Orthorhombic TaTi3Si4 from first principles

This crystal was built from TiSi (Pnma) by replacing 25% of the Ti by Ta in an ordered pattern.

We optimised the atoms and lattice with plane-wave r2SCAN in our DFT code, keeping the symmetry. For comparison we relaxed it with the hybrid HSE06 (our DFT code), the hybrid HSE12s+SOC (our DFT code) and the machine-learned potential PET-OMAD-S.

Computing times, on virtual CPUs of a shared AMD EPYC server
Method | k-points | One run
r2SCAN (our DFT code) | 6×6×5 | 2.9 min on 1 CPU
r2SCAN (GPAW) | 6×6×5 | not given
v2-sregTM (VASP) | 6×6×5 | not given
HSE06 (our DFT code) | 6×6×5 | 2.3 min on 8 CPUs
HSE12s+SOC (our DFT code) | 6×6×5 | 9.1 min on 16 CPUs
PET-OMAD-S | n/a | under 1 s on 1 CPU
One run is the wall time to compute the 16-atom cell from scratch, at fixed geometry with those k-points, plus any analysis of its bands, orbitals and charges, which differs between methods.

HSE06 tends to make a metal's bands too wide and its moments too large, so a GGA is often nearer to measurement. HSE12s+SOC tends to make a metal's bands too wide and its moments too large, so a GGA is often nearer to measurement. HSE12s is a refit of the screened hybrid HSE06, with more exact exchange of half the range. The density of states is a broadened average over interpolated bands, and can be 20% or more from the value at the Fermi level itself.

data_TaTi3Si4
_symmetry_space_group_name_H-M 'Cmc21'
_symmetry_Int_Tables_number 36
_cell_length_a 7.321
_cell_length_b 9.989
_cell_length_c 6.481
_cell_angle_alpha 90
_cell_angle_beta 90
_cell_angle_gamma 90
loop_
_atom_site_label
_atom_site_fract_x
_atom_site_fract_y
_atom_site_fract_z
Si1 0 0.4461 0.0458
Si2 0 0.0515 0.5433
Si3 0.2499 0.1952 0.4559
Ti1 0 0.1897 0.1756
Ta1 0 0.6888 0.1744
Ti2 0.2502 0.4387 0.3246

At 0 K, PET-OMAD-S finds no imaginary vibration at the zone centre. Its r2SCAN energy of mixing from TiSi and TaSi in the Pnma structure is −20 meV/atom.

Formation energy (eV/atom): r2SCAN gives −0.729, HSE06 gives −0.763, PET-OMAD-S gives −0.790
Volume per atom (Å³): r2SCAN gives 14.81, HSE06 gives 14.68, HSE12s+SOC gives 14.61, PET-OMAD-S gives 14.61
Bulk modulus (GPa): PET-OMAD-S gives 158
Density of states within 0.4 eV of E_F (states/eV per atom): r2SCAN gives 0.44, HSE06 gives 0.36, HSE12s+SOC gives 0.36

It has no band gap in r2SCAN, and the states at the Fermi level are mainly Ti d. It has none in HSE06 or HSE12s+SOC either.